Relaxed structures: SnGe5

Films of SnGe5 were cut with (100) or (110) faces. Hydrogen caps every broken bond. Indices refer to the conventional cell of the ordered crystal (Cmc21). On the hexagonal axes of the simpler crystal in which Ge and Sn aren't told apart, (100) is of the type {11-20} and (110) is of the type {11-20}. The in-plane lattice was held at the bulk's, and all atoms relaxed.

SnGe5 (Cmc21), relaxed in r2SCAN:
{"group": "Cmc2_1", "cell": {"a": 12.307, "b": 7.105, "c": 6.766}, "sites": [["Ge", "4a", 0, 0.1871, 0.4537], ["Ge", "8b", 0.1693, 0.3378, 0.5624], ["Ge", "8b", 0.1759, 0.3403, 0.9289], ["Sn", "4a", 0, 0.1696, 0.0637]]}

SnGe5 (Cmc21), relaxed in PBEsol:
{"group": "Cmc2_1", "cell": {"a": 12.302, "b": 7.104, "c": 6.754}, "sites": [["Ge", "4a", 0, 0.3133, 0.9538], ["Ge", "8b", 0.1693, 0.1624, 0.0624], ["Ge", "8b", 0.1758, 0.1594, 0.429], ["Sn", "4a", 0, 0.3301, 0.5634]]}

The (100) surface of SnGe5 (Cmc21), 12.3 Å film, hydrogen-capped, relaxed in r2SCAN:
32
Lattice="6.7665 -0.0032 0 -0.0042 7.1036 0 0 0 25.9212" pbc="T T F"
H 6.731 1.742 6.489
H 3.348 5.357 6.49
H 3.302 1.571 6.697
H 6.687 5.528 6.696
Ge 6.267 2.441 7.778
Ge 2.883 4.658 7.778
Ge 3.827 2.423 7.867
Ge 0.444 4.679 7.867
Sn 0.448 1.197 9.885
Ge 3.076 1.32 9.906
Ge 6.457 5.778 9.906
Sn 3.829 5.906 9.885
Ge 3.813 2.396 11.977
Ge 6.296 2.414 12.037
Ge 0.429 4.706 11.977
Ge 2.911 4.685 12.037
Ge 2.913 1.133 13.884
Ge 0.431 1.154 13.944
Ge 3.811 5.948 13.944
Ge 6.294 5.966 13.884
Ge 6.459 2.226 16.015
Sn 3.831 2.354 16.036
Sn 0.446 4.748 16.036
Ge 3.074 4.872 16.015
Ge 0.446 1.127 18.054
Ge 2.885 1.106 18.143
Ge 3.825 5.974 18.054
Ge 6.264 5.993 18.143
H 6.689 1.976 19.225
H 3.3 5.123 19.224
H 3.35 1.805 19.432
H 6.729 5.294 19.432

The (100) surface of SnGe5 (Cmc21), 12.3 Å film, hydrogen-capped, relaxed in PBEsol:
32
Lattice="6.7537 -0.0012 0 -0.002 7.0979 0 0 0 25.9212" pbc="T T F"
H 6.734 1.724 6.493
H 3.357 5.372 6.493
H 3.287 1.566 6.688
H 6.664 5.53 6.688
Ge 6.259 2.436 7.786
Ge 2.882 4.66 7.786
Ge 3.82 2.423 7.868
Ge 0.443 4.675 7.868
Sn 0.445 1.195 9.893
Ge 3.071 1.321 9.907
Ge 6.447 5.775 9.907
Sn 3.821 5.903 9.894
Ge 3.805 2.396 11.976
Ge 6.283 2.414 12.04
Ge 0.428 4.701 11.976
Ge 2.905 4.682 12.04
Ge 2.906 1.133 13.881
Ge 0.429 1.152 13.945
Ge 3.804 5.945 13.945
Ge 6.282 5.963 13.881
Ge 6.448 2.226 16.014
Sn 3.822 2.354 16.028
Sn 0.444 4.744 16.028
Ge 3.07 4.87 16.014
Ge 0.444 1.126 18.053
Ge 2.883 1.111 18.135
Ge 3.819 5.972 18.053
Ge 6.258 5.985 18.135
H 6.665 1.981 19.234
H 3.286 5.115 19.233
H 3.358 1.823 19.428
H 6.733 5.273 19.429

The (110) surface of SnGe5 (Cmc21), 12.3 Å film, hydrogen-capped, relaxed in r2SCAN:
32
Lattice="6.7665 -0.0016 0 -0.0021 7.1035 0 0 0 26.1489" pbc="T T F"
H 3.325 5.539 6.525
H 3.336 1.51 6.744
H 6.69 1.75 6.703
H 0.255 5.371 6.862
Ge 0.437 2.344 8.028
Ge 2.883 2.274 8
Sn 3.817 4.725 7.96
Ge 6.44 4.66 8.1
Ge 6.275 1.105 9.913
Ge 3.8 1.167 9.974
Ge 0.415 5.934 10.05
Ge 2.898 5.985 10.087
Ge 3.062 2.436 11.933
Sn 0.426 2.377 12.031
Ge 3.798 4.776 12.033
Ge 6.28 4.855 12.066
Sn 3.81 1.17 14.118
Ge 2.896 5.795 14.083
Ge 0.415 5.875 14.116
Ge 6.446 1.11 14.217
Ge 3.798 4.717 16.099
Ge 6.281 4.664 16.062
Ge 0.416 2.381 16.175
Ge 2.891 2.441 16.236
Ge 3.056 5.99 18.05
Ge 3.821 1.203 18.121
Ge 6.267 1.273 18.149
Sn 0.433 5.927 18.189
H 3.637 5.281 19.288
H 3.307 1.795 19.447
H 6.721 2.037 19.405
H 6.706 5.11 19.624

The (110) surface of SnGe5 (Cmc21), 12.3 Å film, hydrogen-capped, relaxed in PBEsol:
32
Lattice="6.7537 -0.0006 0 -0.001 7.1053 0 0 0 26.1489" pbc="T T F"
H 3.309 5.551 6.535
H 3.341 1.509 6.738
H 6.667 1.746 6.699
H 0.262 5.375 6.855
Ge 0.434 2.345 8.034
Ge 2.879 2.278 8.005
Sn 3.808 4.727 7.973
Ge 6.428 4.661 8.104
Ge 6.264 1.105 9.92
Ge 3.792 1.168 9.977
Ge 0.414 5.935 10.054
Ge 2.894 5.989 10.094
Ge 3.058 2.439 11.934
Sn 0.424 2.378 12.034
Ge 3.792 4.778 12.035
Ge 6.269 4.855 12.067
Sn 3.801 1.171 14.116
Ge 2.893 5.799 14.082
Ge 0.415 5.877 14.114
Ge 6.435 1.11 14.215
Ge 3.792 4.72 16.095
Ge 6.271 4.665 16.055
Ge 0.415 2.381 16.172
Ge 2.887 2.444 16.229
Ge 3.052 5.993 18.045
Ge 3.812 1.204 18.115
Ge 6.257 1.271 18.144
Sn 0.431 5.928 18.176
H 3.64 5.279 19.294
H 6.719 2.04 19.411
H 3.292 1.802 19.45
H 6.686 5.103 19.614
